CrAs2 (Pnn2)

CrAs2 was derived from CrAs2 (C2/m) by relaxing it anew from a structure of space group Pnnm.

Method
We optimised the atoms and lattice with plane-wave r2SCAN in VASP, keeping the symmetry. For comparison we relaxed it with PBEsol (Quantum ESPRESSO) and the machine-learned potential MACE-MPA-0+D3(BJ).

Computing times, on virtual CPUs of a shared Intel Xeon server
Method | k-points | One run
r2SCAN (VASP) | 5×5×5 | not given
r2SCAN (GPAW) | 5×5×5 | 4.2 min on 8 CPUs
PBEsol (Quantum ESPRESSO) | 5×5×5 | not given
mBJ (VASP) | 5×5×5 | not given
MN12-SX (VASP) | 3×3×3 | not given
HSE06 (VASP) | 3×3×3 | not given
MACE-MPA-0+D3(BJ) | n/a | under 1 s on 1 CPU
PBEsol+DMFT (w2dynamics) | 12×6×6 | not given
One run is the wall time to compute the 12-atom cell from scratch, at fixed geometry with those k-points, plus any analysis of its bands, orbitals and charges, which differs between methods. DMFT's k-points and times are for primitive cells, which can have fewer atoms, and one run covers its bands and all the iterations of its loop.

The relaxed crystal lies within 0.1 Å of the higher symmetry Pnnm. In a test of crystals so near a higher symmetry, about one in twenty had stopped over 1 meV per atom short of its minimum. Bulk CrAs2 was computed with one antiparallel order, which can lower its symmetry. At its relaxed geometry under PBEsol, the parallel order ends about 105 meV per magnetic atom higher, and no other order was tried. That test may not hold for r2SCAN, which finds much larger moments.

Structure
The crystal is orthorhombic (Pnn2). Its 12-atom cell in extended XYZ format, in Å:
12
Lattice="0 0 6.1895 -5.4115 0 -3.0948 0 -6.354 3.0948" pbc="T T T"
Cr 0 0 6.183
Cr -2.706 -3.177 1.54
Cr 0 0 3.088
Cr -2.706 -3.177 4.635
As -4.495 -3.982 0.003
As -0.917 -2.372 6.193
As -1.789 -5.549 7.74
As -3.623 -0.805 1.551
As -4.495 -3.982 3.098
As -0.917 -2.372 3.098
As -1.789 -5.549 4.646
As -3.623 -0.805 -1.544

Properties
Property | Method and value
Formation energy (eV/atom) | r2SCAN gives −0.284, PBEsol gives −0.141, MACE-MPA-0+D3(BJ) gives −0.144
Volume per atom (Å³) | r2SCAN gives 17.74, PBEsol gives 16.84, MACE-MPA-0+D3(BJ) gives 16.26
Bulk modulus (GPa) | MACE-MPA-0+D3(BJ) gives 116

It has no band gap in r2SCAN. Dynamical mean-field theory (PBEsol+DMFT in w2dynamics; U = 4.5 eV and J = 0.7 eV on Cr d; a static U of 2 eV on As p) describes the paramagnet at 600 K. Such results depend on U and J, and some true Mott insulators stay metals. The paramagnet is a bad metal, in which d electrons of Cr scatter too strongly to form quasiparticles, so it has no mass enhancement. It has unscreened d moments of up to 2.6 μB.

Stability
At 0 K, MACE-MPA-0+D3(BJ) finds no imaginary vibration at the zone centre.